Relaxed structures: NbWMo2

In NbWMo2, every W atom was replaced by Ti, V or Ru. Each began in the structure of NbWMo2, and the atoms and the lattice relaxed within its symmetry.

NbWMo2 (F-43m), relaxed in LDA (VASP):
{"group": "F-43m", "cell": {"a": 6.304}, "sites": [["Mo", "4b", 0, 0, 0.5], ["Mo", "4d", 0.25, 0.25, 0.75], ["Nb", "4a", 0, 0, 0], ["W", "4c", 0.25, 0.25, 0.25]]}

NbWMo2 (F-43m), relaxed in LAK (VASP):
{"group": "F-43m", "cell": {"a": 6.464}, "sites": [["Mo", "4b", 0, 0, 0.5], ["Mo", "4d", 0.25, 0.25, 0.75], ["Nb", "4a", 0, 0, 0], ["W", "4c", 0.25, 0.25, 0.25]]}

NbWMo2 (F-43m), relaxed in mBEEF (VASP):
{"group": "F-43m", "cell": {"a": 6.328}, "sites": [["Mo", "4b", 0, 0, 0.5], ["Mo", "4d", 0.25, 0.25, 0.75], ["Nb", "4a", 0, 0, 0], ["W", "4c", 0.25, 0.25, 0.25]]}

NbTiMo2 (F-43m), relaxed in LDA (VASP):
{"group": "F-43m", "cell": {"a": 6.279}, "sites": [["Mo", "4b", 0, 0, 0.5], ["Mo", "4d", 0.25, 0.25, 0.75], ["Nb", "4a", 0, 0, 0], ["Ti", "4c", 0.25, 0.25, 0.25]]}

NbTiMo2 (F-43m), relaxed in LAK (VASP):
{"group": "F-43m", "cell": {"a": 6.487}, "sites": [["Mo", "4b", 0, 0, 0.5], ["Mo", "4d", 0.25, 0.25, 0.75], ["Nb", "4a", 0, 0, 0], ["Ti", "4c", 0.25, 0.25, 0.25]]}

NbTiMo2 (F-43m), relaxed in mBEEF (VASP):
{"group": "F-43m", "cell": {"a": 6.336}, "sites": [["Mo", "4b", 0, 0, 0.5], ["Mo", "4d", 0.25, 0.25, 0.75], ["Nb", "4a", 0, 0, 0], ["Ti", "4c", 0.25, 0.25, 0.25]]}

NbTiMo2 (F-43m), relaxed in HSE06 (our DFT code):
{"group": "F-43m", "cell": {"a": 6.349}, "sites": [["Mo", "4b", 0, 0, 0.5], ["Mo", "4d", 0.25, 0.25, 0.75], ["Nb", "4a", 0, 0, 0], ["Ti", "4c", 0.25, 0.25, 0.25]]}

NbVMo2 (F-43m), relaxed in PBEsol (our DFT code):
{"group": "F-43m", "cell": {"a": 6.241}, "sites": [["Mo", "4b", 0, 0, 0.5], ["Mo", "4d", 0.25, 0.25, 0.75], ["Nb", "4a", 0, 0, 0], ["V", "4c", 0.25, 0.25, 0.25]]}

NbVMo2 (F-43m), relaxed in LDA (VASP):
{"group": "F-43m", "cell": {"a": 6.204}, "sites": [["Mo", "4b", 0, 0, 0.5], ["Mo", "4d", 0.25, 0.25, 0.75], ["Nb", "4a", 0, 0, 0], ["V", "4c", 0.25, 0.25, 0.25]]}

NbVMo2 (F-43m), relaxed in LAK (VASP):
{"group": "F-43m", "cell": {"a": 6.396}, "sites": [["Mo", "4b", 0, 0, 0.5], ["Mo", "4d", 0.25, 0.25, 0.75], ["Nb", "4a", 0, 0, 0], ["V", "4c", 0.25, 0.25, 0.25]]}

NbVMo2 (F-43m), relaxed in mBEEF (VASP):
{"group": "F-43m", "cell": {"a": 6.254}, "sites": [["Mo", "4b", 0, 0, 0.5], ["Mo", "4d", 0.25, 0.25, 0.75], ["Nb", "4a", 0, 0, 0], ["V", "4c", 0.25, 0.25, 0.25]]}

NbVMo2 (F-43m), relaxed in HSE06 (our DFT code):
{"group": "F-43m", "cell": {"a": 6.252}, "sites": [["Mo", "4b", 0, 0, 0.5], ["Mo", "4d", 0.25, 0.25, 0.75], ["Nb", "4a", 0, 0, 0], ["V", "4c", 0.25, 0.25, 0.25]]}

NbRuMo2 (F-43m), relaxed in PBEsol (our DFT code):
{"group": "F-43m", "cell": {"a": 6.263}, "sites": [["Mo", "4b", 0, 0, 0.5], ["Mo", "4d", 0.25, 0.25, 0.75], ["Nb", "4a", 0, 0, 0], ["Ru", "4c", 0.25, 0.25, 0.25]]}

NbRuMo2 (F-43m), relaxed in LDA (VASP):
{"group": "F-43m", "cell": {"a": 6.231}, "sites": [["Mo", "4b", 0, 0, 0.5], ["Mo", "4d", 0.25, 0.25, 0.75], ["Nb", "4a", 0, 0, 0], ["Ru", "4c", 0.25, 0.25, 0.25]]}

NbRuMo2 (F-43m), relaxed in LAK (VASP):
{"group": "F-43m", "cell": {"a": 6.408}, "sites": [["Mo", "4b", 0, 0, 0.5], ["Mo", "4d", 0.25, 0.25, 0.75], ["Nb", "4a", 0, 0, 0], ["Ru", "4c", 0.25, 0.25, 0.25]]}

NbRuMo2 (F-43m), relaxed in mBEEF (VASP):
{"group": "F-43m", "cell": {"a": 6.267}, "sites": [["Mo", "4b", 0, 0, 0.5], ["Mo", "4d", 0.25, 0.25, 0.75], ["Nb", "4a", 0, 0, 0], ["Ru", "4c", 0.25, 0.25, 0.25]]}

NbRuMo2 (F-43m), relaxed in HSE06 (our DFT code):
{"group": "F-43m", "cell": {"a": 6.27}, "sites": [["Mo", "4b", 0, 0, 0.5], ["Mo", "4d", 0.25, 0.25, 0.75], ["Nb", "4a", 0, 0, 0], ["Ru", "4c", 0.25, 0.25, 0.25]]}

NbTiMo2 (F-43m), held on the lattice of NbWMo2, relaxed in r2SCAN (our DFT code):
{"group": "F-43m", "cell": {"a": 6.374}, "sites": [["Mo", "4b", 0, 0, 0.5], ["Mo", "4d", 0.25, 0.25, 0.75], ["Nb", "4a", 0, 0, 0], ["Ti", "4c", 0.25, 0.25, 0.25]]}

NbTiMo2 (F-43m), held on the lattice of NbWMo2, relaxed in PBEsol (our DFT code):
{"group": "F-43m", "cell": {"a": 6.333}, "sites": [["Mo", "4b", 0, 0, 0.5], ["Mo", "4d", 0.25, 0.25, 0.75], ["Nb", "4a", 0, 0, 0], ["Ti", "4c", 0.25, 0.25, 0.25]]}

NbTiMo2 (F-43m), held on the lattice of NbWMo2, relaxed in LDA (VASP):
{"group": "F-43m", "cell": {"a": 6.304}, "sites": [["Mo", "4b", 0, 0, 0.5], ["Mo", "4d", 0.25, 0.25, 0.75], ["Nb", "4a", 0, 0, 0], ["Ti", "4c", 0.25, 0.25, 0.25]]}

NbTiMo2 (F-43m), held on the lattice of NbWMo2, relaxed in LAK (VASP):
{"group": "F-43m", "cell": {"a": 6.464}, "sites": [["Mo", "4b", 0, 0, 0.5], ["Mo", "4d", 0.25, 0.25, 0.75], ["Nb", "4a", 0, 0, 0], ["Ti", "4c", 0.25, 0.25, 0.25]]}

NbTiMo2 (F-43m), held on the lattice of NbWMo2, relaxed in mBEEF (VASP):
{"group": "F-43m", "cell": {"a": 6.328}, "sites": [["Mo", "4b", 0, 0, 0.5], ["Mo", "4d", 0.25, 0.25, 0.75], ["Nb", "4a", 0, 0, 0], ["Ti", "4c", 0.25, 0.25, 0.25]]}

NbTiMo2 (F-43m), held on the lattice of NbWMo2, relaxed in HSE06 (our DFT code):
{"group": "F-43m", "cell": {"a": 6.35}, "sites": [["Mo", "4b", 0, 0, 0.5], ["Mo", "4d", 0.25, 0.25, 0.75], ["Nb", "4a", 0, 0, 0], ["Ti", "4c", 0.25, 0.25, 0.25]]}
